Relaxed structures: Al3NPSb

In Al3NPSb, a fraction x of the Sb atoms was replaced by As. Every composition used one cell of 12 atoms with 2 of these sites, and the atoms and the lattice relaxed.

Al3NPSb (Cm), relaxed in r2SCAN:
{"group": "Cm", "cell": {"a": 12.565, "b": 3.718, "c": 5.255, "beta": 114.62}, "sites": [["Al", "2a", 0.0134, 0, 0.9363], ["Al", "2a", 0.13, 0.5, 0.641], ["Al", "2a", 0.3569, 0, 0.4391], ["N", "2a", 0.0048, 0.5, 0.7535], ["P", "2a", 0.1596, 0, 0.4032], ["Sb", "2a", 0.3353, 0.5, 0.0769]]}

Al3NPSb (started in Cm), relaxed in PBEsol (doubtful: it relaxed to a cell whose proportions differ from the given one's by over 8%):
12
Lattice="-2.2772 3.5651 4.8339 2.2767 3.5597 -4.83 -6.339 -1.7808 -0.0372" pbc="T T T"
Al 1.934 3.561 -4.511
Al -3.468 3.562 -2.234
P -1.103 3.56 -1.917
Sb -4.105 1.78 -0.359
Sb -4.105 5.343 -0.357
Al -0.343 3.564 0.321
N -0.638 1.782 1.183
N -0.638 5.345 1.185
Al -2.454 1.782 1.733
Al -2.454 5.345 1.735
Al -5.745 3.564 2.598
P -3.38 3.563 2.915

Al3NPAs (Cm), relaxed in r2SCAN:
{"group": "Cm", "cell": {"a": 12.183, "b": 3.643, "c": 5.097, "beta": 114.73}, "sites": [["Al", "2a", 0.0039, 0, 0.0672], ["Al", "2a", 0.1396, 0.5, 0.6126], ["Al", "2a", 0.3565, 0, 0.3105], ["As", "2a", 0.3365, 0.5, 0.5913], ["N", "2a", 0.0012, 0.5, 0.2523], ["P", "2a", 0.1623, 0, 0.9162]]}

Al3NPAs (Cm), relaxed in PBEsol (doubtful: it relaxed to a cell whose proportions differ from the given one's by over 8%):
{"group": "Cm", "cell": {"a": 12.183, "b": 3.638, "c": 5.081, "beta": 114.63}, "sites": [["Al", "2a", 0.0042, 0, 0.0698], ["Al", "2a", 0.1392, 0.5, 0.6118], ["Al", "2a", 0.3566, 0, 0.3088], ["As", "2a", 0.3365, 0.5, 0.5923], ["N", "2a", 0.0014, 0.5, 0.2503], ["P", "2a", 0.1622, 0, 0.917]]}
